Relaxed structures: AgCuS

Biaxial strain was applied to AgCuS in the (001) plane. Positive strain is tensile. The atoms and the rest of the lattice relaxed, so that the only stress is the imposed one.

AgCuS (Cmcm), -1.5% biaxial strain in the (001) plane, relaxed in PBE (VASP):
{"group": "Cmcm", "cell": {"a": 3.914, "b": 6.735, "c": 8.58}, "sites": [["Ag", "4a", 0, 0, 0], ["Cu", "4c", 0, 0.4877, 0.25], ["S", "4c", 0, 0.1748, 0.75]]}

AgCuS (Cmcm), +1.5% biaxial strain in the (001) plane, relaxed in PBE (VASP):
{"group": "Cmcm", "cell": {"a": 4.033, "b": 6.94, "c": 8.358}, "sites": [["Ag", "4a", 0, 0, 0], ["Cu", "4c", 0, 0.4813, 0.25], ["S", "4c", 0, 0.1797, 0.75]]}

AgCuS (Cmcm), +3% biaxial strain in the (001) plane, relaxed in PBE (VASP):
{"group": "Cmcm", "cell": {"a": 4.093, "b": 7.043, "c": 8.233}, "sites": [["Ag", "4a", 0, 0, 0], ["Cu", "4c", 0, 0.4757, 0.75], ["S", "4c", 0, 0.183, 0.25]]}

AgCuS (Cmcm), +3% biaxial strain in the (001) plane, other dimensions held, relaxed in PBE (VASP):
{"group": "Cmcm", "cell": {"a": 4.093, "b": 7.043, "c": 8.469}, "sites": [["Ag", "4a", 0, 0, 0], ["Cu", "4c", 0, 0.489, 0.75], ["S", "4c", 0, 0.1699, 0.25]]}
